Relaxed structures: InAlSb2

Films of InAlSb2 with (11-20) faces were cut to different thicknesses. Each has the bulk's composition, and bare surfaces. The in-plane lattice was held at the bulk's, and all atoms relaxed.

The (11-20) surface of InAlSb2 (P3m1), 4.5 Å film, relaxed in PBEsol (VASP):
8
Lattice="7.3611 0 0 0 7.7431 0 0 0 15.2352" pbc="T T F"
Sb 4.829 6.347 6.109
Sb 0.974 3.976 6.302
In 3.565 4.17 7.335
Al 7.192 6.155 7.275
In 3.565 0.298 7.9
Al 7.192 2.284 7.96
Sb 0.974 0.105 8.933
Sb 4.829 2.475 9.126

The (11-20) surface of InAlSb2 (P3m1), 6.7 Å film, relaxed in PBEsol (VASP):
12
Lattice="7.3611 0 0 0 7.7431 0 0 0 17.4703" pbc="T T F"
Sb 4.743 6.66 6.173
Sb 0.841 3.718 6.321
In 3.52 4.27 6.919
Al 7.154 6.033 7.063
Sb 0.97 0.049 8.735
Sb 4.811 2.521 8.735
Al 0.166 2.718 8.735
In 3.858 7.552 8.735
Al 7.154 6.033 10.408
In 3.52 4.27 10.551
Sb 0.841 3.718 11.149
Sb 4.743 6.66 11.298

The (11-20) surface of InAlSb2 (P3m1), 8.9 Å film, relaxed in PBEsol (VASP):
16
Lattice="7.3611 0 0 0 7.7431 0 0 0 19.7055" pbc="T T F"
Sb 4.73 6.598 6.089
Sb 0.837 3.766 6.378
In 3.489 4.309 7.065
Al 7.081 6.03 7.151
In 3.785 7.64 8.543
Al 0.12 2.64 8.697
Sb 0.935 0.035 8.759
Sb 4.782 2.535 8.8
Sb 0.935 3.906 10.947
Sb 4.782 6.407 10.905
Al 0.12 6.512 11.009
In 3.785 3.768 11.162
In 3.489 0.437 12.64
Al 7.081 2.159 12.554
Sb 0.837 7.637 13.327
Sb 4.73 2.727 13.616

The (11-20) surface of InAlSb2 (P3m1), 11.2 Å film, relaxed in PBEsol (VASP):
20
Lattice="7.3611 0 0 0 7.7431 0 0 0 21.9406" pbc="T T F"
Sb 4.712 6.644 6.132
Sb 0.807 3.759 6.396
In 3.466 4.327 7.004
Al 7.057 6.024 7.17
In 3.761 7.637 8.608
Sb 4.773 2.525 8.685
Al 0.101 2.637 8.72
Sb 0.916 0.035 8.77
In 3.76 3.819 10.97
Sb 0.919 3.865 10.97
Al 0.095 6.448 10.97
Sb 4.762 6.449 10.97
Sb 0.916 0.035 13.17
Al 0.101 2.637 13.221
Sb 4.773 2.525 13.256
In 3.761 7.637 13.333
Al 7.057 6.024 14.771
In 3.466 4.327 14.937
Sb 0.807 3.759 15.544
Sb 4.712 6.644 15.809
